Relaxed structures: Ru5Si3

One point defect at a time was put into Ru5Si3: Si vacancy (13-fold site); Ru vacancy (next to 8 Ru and 6 Si). The perfect cell has 32 atoms. Its lattice was held, and the atoms relaxed.

Ru5Si3 (Pbam), relaxed in PBE (VASP):
{"group": "Pbam", "cell": {"a": 5.278, "b": 9.859, "c": 4.04}, "sites": [["Ru", "2c", 0, 0.5, 0], ["Ru", "4g", 0.1576, 0.7733, 0], ["Ru", "4h", 0.1662, 0.1089, 0.5], ["Si", "2a", 0, 0, 0], ["Si", "4h", 0.1284, 0.3619, 0.5]]}

A neutral Si vacancy (13-fold site) in Ru5Si3 (Pbam), 32-atom cell, relaxed in r2SCAN (VASP):
31
Lattice="-5.2404 0 -4.0215 5.2404 0 -4.0215 0 -9.7927 0" pbc="T T T"
Si 0.064 -0.008 -7.939
Si -1.964 -8.524 -6.032
Ru 0.628 -8.405 -6.032
Ru -1.481 -6.167 -6.032
Si 0.932 -5.931 -6.032
Si -0.77 -3.616 -6.032
Ru 1.637 -3.461 -6.032
Ru -0.738 -1.123 -6.032
Ru 4.437 -7.595 -4.222
Ru -4.456 -2.24 -4.232
Ru -3.411 -7.119 -4.115
Si -2.552 -4.923 -4.056
Si 0.064 -0.008 -4.125
Ru 0.006 -4.871 -4.003
Si 2.688 -4.923 -3.987
Ru -1.845 -2.67 -4.008
Ru 3.395 -2.67 -4.035
Ru -2.599 -0.009 -4.011
Ru 2.642 -0.009 -4.032
Ru 1.829 -7.119 -3.928
Ru -0.803 -7.595 -3.822
Ru 0.784 -2.24 -3.811
Ru 0.858 -9.048 -2.011
Si -2.199 -8.39 -2.011
Si 0.52 -6.435 -2.011
Ru -1.848 -5.792 -2.011
Ru 1.831 -4.034 -2.011
Si -0.626 -3.423 -2.011
Si 2.219 -1.532 -2.011
Ru -1.194 -0.997 -2.011
Ru 0.006 -4.871 -0.019

A neutral Si vacancy (13-fold site) in Ru5Si3 (Pbam), 32-atom cell, relaxed in PBE (VASP):
31
Lattice="-5.2775 0 -4.0402 5.2775 0 -4.0402 0 -9.8595 0" pbc="T T T"
Si 0.066 -0.017 -7.993
Si -1.985 -8.571 -6.06
Ru 0.63 -8.474 -6.06
Ru -1.506 -6.207 -6.06
Si 0.933 -5.998 -6.06
Si -0.725 -3.596 -6.06
Ru 1.692 -3.504 -6.06
Ru -0.775 -1.104 -6.06
Ru 4.464 -7.65 -4.234
Ru -4.484 -2.267 -4.232
Ru -3.44 -7.163 -4.123
Si -2.565 -4.956 -4.078
Si 0.066 -0.017 -4.128
Ru 2.653 -0.013 -4.054
Ru 1.837 -7.163 -3.957
Si 2.712 -4.956 -4.003
Ru 0.003 -4.908 -4.035
Ru -1.853 -2.69 -4.04
Ru 3.424 -2.69 -4.04
Ru -2.625 -0.013 -4.026
Ru -0.814 -7.65 -3.846
Ru 0.793 -2.267 -3.849
Ru 0.873 -9.066 -2.02
Si -2.212 -8.456 -2.02
Si 0.532 -6.472 -2.02
Ru -1.85 -5.837 -2.02
Ru 1.821 -4.068 -2.02
Si -0.636 -3.45 -2.02
Si 2.197 -1.532 -2.02
Ru -1.189 -1.013 -2.02
Ru 0.003 -4.908 -0.005

A neutral Ru vacancy (next to 8 Ru and 6 Si) in Ru5Si3 (Pbam), 32-atom cell, relaxed in r2SCAN (VASP):
{"group": "C2/m", "cell": {"a": 10.481, "b": 8.043, "c": 9.793, "beta": 90.0}, "sites": [["Ru", "2d", 0, 0.5, 0.5], ["Ru", "4i", 0.0762, 0, 0.7737], ["Ru", "4i", 0.0794, 0.5, 0.7728], ["Ru", "4i", 0.1694, 0, 0.2895], ["Ru", "4i", 0.1715, 0.5, 0.2663], ["Ru", "4i", 0.249, 0, 0.0029], ["Ru", "8j", 0.0843, 0.2485, 0.1089], ["Ru", "8j", 0.1651, 0.2449, 0.606], ["Si", "2a", 0, 0, 0], ["Si", "2b", 0, 0.5, 0], ["Si", "4i", 0.2338, 0.5, 0.4946], ["Si", "8j", 0.0619, 0.2511, 0.3613], ["Si", "8j", 0.1849, 0.2493, 0.8624]]}

A neutral Ru vacancy (next to 8 Ru and 6 Si) in Ru5Si3 (Pbam), 32-atom cell, relaxed in PBE (VASP):
{"group": "C2/m", "cell": {"a": 10.555, "b": 8.08, "c": 9.859, "beta": 90.0}, "sites": [["Ru", "2d", 0, 0.5, 0.5], ["Ru", "4i", 0.0761, 0, 0.7736], ["Ru", "4i", 0.0789, 0.5, 0.773], ["Ru", "4i", 0.1699, 0, 0.2875], ["Ru", "4i", 0.1716, 0.5, 0.2671], ["Ru", "4i", 0.249, 0, 0.0027], ["Ru", "8j", 0.0845, 0.2486, 0.1087], ["Ru", "8j", 0.1652, 0.2455, 0.606], ["Si", "2a", 0, 0, 0], ["Si", "2b", 0, 0.5, 0], ["Si", "4i", 0.2357, 0.5, 0.4951], ["Si", "8j", 0.0616, 0.2501, 0.3611], ["Si", "8j", 0.1854, 0.2493, 0.861]]}
